Computed properties of Ca2MgTe3 (Cc)

Ca2MgTe3 was modelled from MgSe (F-43m) by replacing 66.7% of the Mg by Ca in an ordered pattern, then replacing Se by Te.

The geometry is from r2SCAN (our DFT code, 500 eV cutoff) under symmetry constraints. Single-point runs followed with the hybrid HSE06 (our DFT code). Values from PBEsol (our DFT code) follow a separate relaxation.

Computing times, on virtual CPUs of a shared Intel Xeon server
Method | k-points | One run
r2SCAN (our DFT code) | 4×4×4 | 5.2 min on 2 CPUs
PBEsol (our DFT code) | 4×4×4 | 2.9 min on 2 CPUs
r2SCAN-L (VASP) | 4×4×4 | not given
GLLB-SC (GPAW) | 4×4×4 | not given
HSE06 (our DFT code) | 2×2×2 | 64 s on 2 CPUs
HSEsol (our DFT code) | 2×2×2 | 65 s on 2 CPUs
One run is the wall time to compute the 12-atom cell from scratch, at fixed geometry with those k-points, plus any analysis of its bands, orbitals and charges, which differs between methods.

Spin-orbit coupling is left out of the properties listed below, though the crystal holds Te.

data_Ca2MgTe3
_symmetry_space_group_name_H-M 'Cc'
_symmetry_Int_Tables_number 9
_cell_length_a 8.377
_cell_length_b 14.725
_cell_length_c 8.292
_cell_angle_alpha 90
_cell_angle_beta 108.07
_cell_angle_gamma 90
loop_
_atom_site_label
_atom_site_fract_x
_atom_site_fract_y
_atom_site_fract_z
Mg1 0.0855 0.0792 0.5033
Ca1 0.0837 0.4162 0.4993
Ca2 0.0835 0.2433 0.001
Te1 0.438 0.0857 0.6124
Te2 0.4694 0.5711 0.145
Te3 0.465 0.2622 0.114

Ca has 4 Te at 3.05 to 3.08 Å; Mg has 4 Te at 2.81 to 2.83 Å.

Property | r2SCAN | HSE06 | PBEsol
Band gap (eV) | 3.25 | 3.60 | 2.75
Formation energy (eV/atom) | −1.435 | n/a | −1.159
Volume per atom (Å³) | 40.52 | n/a | 39.52
Mean static permittivity | 6.6 | n/a | n/a
Mean electronic permittivity | 4.26 | n/a | 4.72

In r2SCAN the gap is nearly direct; the valence edge is mainly Te p. GLLB-SC in the program GPAW disagrees on the band gap, giving 5.16 eV.

At 0 K, r2SCAN finds no imaginary vibration at the zone centre, though PBEsol finds a vibration that is very soft or unstable.